BaPb2Ta2O8 (R3m)

BaPb2Ta2O8 was modelled from Ba3Nb2O8 (R-3m) by replacing 66.7% of the Ba by Pb in an ordered pattern, then replacing Nb by Ta.

Structure relaxed by HSE06 in the program VASP. Also run on that structure: RPA@r2SCAN (VASP). Relaxed separately: r2SCAN (VASP).

Computing times, on virtual CPUs of a shared AMD EPYC server
Method | k-points | One run
HSE06 (VASP) | 3×3×3 | 10 min on 16 CPUs
r2SCAN (VASP) | 5×5×5 | 4.4 min on 2 CPUs
LAK (VASP) | 5×5×5 | 10 min on 1 CPU
OFR2 (VASP) | 5×5×5 | 3.2 min on 2 CPUs
HSEsol (VASP) | 3×3×3 | 5.6 min on 16 CPUs
RPA@r2SCAN (VASP) | n/a | 2.2 h on 16 CPUs
One run is the wall time to compute the 13-atom cell from scratch, at fixed geometry with those k-points, plus any analysis of its bands, orbitals and charges, which differs between methods. Semilocal runs correct the energies, forces and stresses of HSE06 (VASP) for a coarse k-mesh, and a single run's time leaves them out. The RPA's time for a cell covers about twenty starts of its program, on the primitive cell and several k-meshes, which count as one run.

Spin-orbit coupling is left out of the properties listed below, though the crystal holds Pb. The RPA's numerical error is about 5 meV per atom in a crystal with a clear gap and 15 in one without, or at times three times that, so it doesn't resolve smaller differences. The HSE06 k-mesh is coarse, which can put its gap about 0.05 eV off.

Property | Method and value
Band gap (eV) | HSE06 gives 4.94, r2SCAN gives 4.07
Formation energy (eV/atom) | HSE06 gives −2.384, r2SCAN gives −2.548, RPA@r2SCAN gives −2.471
Volume per atom (Å³) | HSE06 gives 17.33, r2SCAN gives 17.08
Harmonic-mean electron mass (m_e) | r2SCAN gives 1.024
Harmonic-mean hole mass (m_e) | r2SCAN gives 1.23

In HSE06 the gap is indirect.

At 0 K, PBEsol in the program VASP finds it unstable, with imaginary vibration at the zone centre (down to 55i cm⁻¹).

The crystal is trigonal (R3m). Its primitive cell in POSCAR format:
BaPb2Ta2O8
1.0
-3.0395 5.2646 0
3.0395 5.2646 0
-3.0395 -1.7549 -7.0379
O Ta Pb Ba
8 2 2 1
Direct
0.3226 0.3547 0.0321
0.6823 0.6354 0.953
0.2316 0.0299 0.2915
0.7707 0.9531 0.6769
0.7384 0.0299 0.2915
0.2762 0.9531 0.6769
0.7384 0.5232 0.2915
0.2762 0.4476 0.6769
0.4084 0.1832 0.7748
0.597 0.8059 0.2089
0.9768 0.0464 0.0695
0.1801 0.6398 0.4597
0.8011 0.3977 0.5966